Crystal record: Ba2AlGa3O8 (P1)

This crystal was modelled from BaAl2O4 (Ama2) by replacing 75% of the Al by Ga in an ordered pattern.

The geometry is from r2SCAN (our DFT code, 500 eV cutoff). Values from the hybrid HSE06 (our DFT code) and PBEsol (our DFT code) follow a separate relaxation.

Computing times, on virtual CPUs of a shared AMD EPYC server
Method | k-points | One run
r2SCAN (our DFT code) | 3×6×6 | 3.5 min on 1 CPU
PBEsol (our DFT code) | 3×6×6 | 1.8 min on 1 CPU
DD-RSH-CAM (VASP) | 2×3×3 | not given
HSE06 (our DFT code) | 2×3×3 | 85 s on 1 CPU
One run is the wall time to compute the 14-atom cell from scratch, at fixed geometry with those k-points, plus any analysis of its bands, orbitals and charges, which differs between methods. One run of DD-RSH-CAM (VASP) leaves out the run for its permittivity. Semilocal runs correct the energies, forces and stresses of HSE06 (our DFT code) for a coarse k-mesh, and a single run's time leaves them out.

The HSE06 k-mesh is coarse, which can put its gap about 0.05 eV off.

The crystal is triclinic (P1). Its primitive cell in POSCAR format:
Ba2AlGa3O8
1.0
8.8776 0.0016 -0.0024
-0.0001 -4.6489 -2.6611
0.0016 4.6284 -2.6254
O Al Ga Ba
8 1 3 2
Direct
0.9907 0.3674 0.3538
0.5136 0.351 0.3378
0.2454 0.5831 0.2223
0.7505 0.2006 0.6125
0.0419 0.9986 0.6386
0.9711 0.6554 0.0156
0.4544 0.0161 0.6533
0.5264 0.6685 0.0004
0.0549 0.6572 0.3169
0.9492 0.317 0.6628
0.4454 0.6616 0.3157
0.5532 0.3204 0.6597
0.2498 0.0049 0.0147
0.7535 0.0068 0.0044

Property | Method and value
Band gap (eV) | r2SCAN gives 3.95, HSE06 gives 5.05, PBEsol gives 3.28
Formation energy (eV/atom) | r2SCAN gives −2.662, HSE06 gives −2.525, PBEsol gives −2.472
Volume per atom (Å³) | r2SCAN gives 15.55, HSE06 gives 15.63, PBEsol gives 15.38
Mean static permittivity | r2SCAN gives 12.1, PBEsol gives 14.4
Bulk modulus (GPa) | HSE06 gives 77, PBEsol gives 81
Harmonic-mean electron mass (m_e) | r2SCAN gives 0.409, HSE06 gives 0.404, PBEsol gives 0.386

In r2SCAN the gap is direct; the valence edge is mainly O p. The hybrid DD-RSH-CAM in the program VASP disagrees on the band gap, giving 7.05 eV.

At 0 K, r2SCAN finds no imaginary vibration at the zone centre.